Computed properties of KRuPb2O6 (P21/c)

The starting structure is a calculated one from the Alexandria database (agm004948110).

Structure relaxed by PBEsol in a DFT program. Also run on that structure: the hybrid HSE06 and the hybrid HSEsol.

Computing times, on virtual CPUs of a shared AMD EPYC server
Method | k-points | One run
PBEsol | 7×5×4 | 1.8 min on 2 CPUs
r2SCAN | 7×5×4 | 1.9 min on 2 CPUs
HSE06 | 7×5×4 | 1.9 min on 16 CPUs
HSEsol | 7×5×4 | 87 s on 16 CPUs
PBEsol+DMFT (w2dynamics) | 6×6×4 | not given
One run is the wall time to compute the 20-atom cell from scratch, at fixed geometry with those k-points, plus any analysis of its bands, orbitals and charges, which differs between methods. DMFT's k-points and times are for primitive cells, which can have fewer atoms, and one run covers its bands and all the iterations of its loop.

HSE06 tends to make a metal's bands too wide and its moments too large, so a GGA is often nearer to measurement. HSEsol tends to make a metal's bands too wide and its moments too large, so a GGA is often nearer to measurement. HSEsol is HSE06's screened hybrid on PBEsol in place of PBE. The density of states is a broadened average over interpolated bands, and can be 20% or more from the value at the Fermi level itself. The spins were started parallel, and another order may lie lower.

The crystal is monoclinic (P21/c). Its primitive cell in extended XYZ format, in Å:
20
Lattice="5.6292 0 0.0099 0 6.2736 0 -5.5723 0 8.3343" pbc="T T T"
O -4.422 4.091 8.239
O 4.479 2.182 0.105
O 1.693 0.955 4.273
O -1.636 5.319 4.072
O -0.8 1.306 3.048
O 0.857 4.967 5.296
O 3.643 4.443 1.129
O -3.586 1.831 7.215
O -2.054 4.019 6.797
O 2.111 2.254 1.547
O -0.675 0.882 5.715
O 0.732 5.391 2.63
K -2.786 3.137 4.167
K 0 0 0
Ru 2.815 3.137 0.005
Ru 0.028 0 4.172
Pb -0.008 3.259 1.816
Pb 0.065 3.014 6.528
Pb 2.851 0.123 2.361
Pb -2.794 6.151 5.983

At 0 K, PBEsol finds it unstable, with imaginary vibration at the zone centre (down to 47i cm⁻¹). r2SCAN in a DFT program and the machine-learned potential MACE-MPA-0 relax the crystal into a higher symmetry, or very nearly so.

Formation energy (eV/atom): PBEsol gives −1.146
Spin moment per atom (μB): PBEsol gives 0.10, HSE06 gives 0.14, HSEsol gives 0.14
Volume per atom (Å³): PBEsol gives 14.73
Bulk modulus (GPa): PBEsol gives 64
Density of states within 0.4 eV of E_F (states/eV per atom): PBEsol gives 0.39, HSE06 gives 0.14, HSEsol gives 0.14
Shear modulus (GPa): PBEsol gives 28
Debye temperature from elasticity (K): PBEsol gives 265

It has no band gap in PBEsol, and the states at the Fermi level are mainly O p and Ru d. It has none in HSE06 or HSEsol either. Dynamical mean-field theory (PBEsol+DMFT in w2dynamics; U = 4.8 eV and J = 0.62 eV on Ru d; a static U of 8 eV on O p) describes the paramagnet at 600 K. Such results depend on U and J, and some true Mott insulators stay metals. The paramagnet is a bad metal, in which d electrons of Ru scatter too strongly to form quasiparticles, so it has no mass enhancement. It has unscreened d moments of up to 1.1 μB.